Computed properties of Sr2SiN2Cl2 (C2/m)

The starting structure is that of Sr2CN2Cl2 (C2/m), with C replaced by Si.

The geometry is from PBE (420 eV cutoff) under symmetry constraints. Single-point runs followed with the hybrid HSE06. Values from the machine-learned potential SevenNet-0 and r2SCAN+rVV10 follow a separate relaxation.

Computing times, on virtual CPUs of a shared Intel Xeon (Granite Rapids) server
Method | k-points | One run
PBE | 7×7×4 | 27 s on 1 CPU
r2SCAN+rVV10 | 7×7×4 | 51 s on 1 CPU
HSE06 | 4×4×2 | 3.8 min on 1 CPU
SevenNet-0 | n/a | under 1 s on 1 CPU
One run is the wall time to compute the 7-atom cell from scratch, at fixed geometry with those k-points, plus any analysis of its bands, orbitals and charges, which differs between methods.

The crystal is monoclinic (C2/m). Its primitive cell in extended XYZ format, in Å:
7
Lattice="5.4267 -2.1224 -0.1212 5.4267 2.1224 -0.1212 -1.2971 0 7.0866" pbc="T T T"
N 0.874 0 3.028
N 8.683 0 3.816
Si -0.649 0 3.543
Cl 3.89 0 1.025
Cl 5.666 0 5.819
Sr 7.112 0 1.735
Sr 2.445 0 5.109

Sr has 4 Cl at 3.01 to 3.30 and 3 N at 2.56 to 2.61 Å.

Property | Method and value
Band gap (eV) | PBE gives 2.65, HSE06 gives 3.86, r2SCAN+rVV10 gives 3.14
Formation energy (eV/atom) | PBE gives −1.382, SevenNet-0 gives −1.386, r2SCAN+rVV10 gives −1.658
Volume per atom (Å³) | PBE gives 23.23, SevenNet-0 gives 23.06, r2SCAN+rVV10 gives 22.38
Mean static permittivity | PBE gives 12.8
Bulk modulus (GPa) | PBE gives 38, SevenNet-0 gives 40, r2SCAN+rVV10 gives 44
Harmonic-mean electron mass (m_e) | PBE gives 0.462, r2SCAN+rVV10 gives 0.460

In PBE the gap is indirect; the valence edge is mainly N p.

At 0 K, PBE finds no imaginary vibration at the zone centre, though SevenNet-0 finds it unstable, with imaginary vibration at the zone centre (down to 71i cm⁻¹).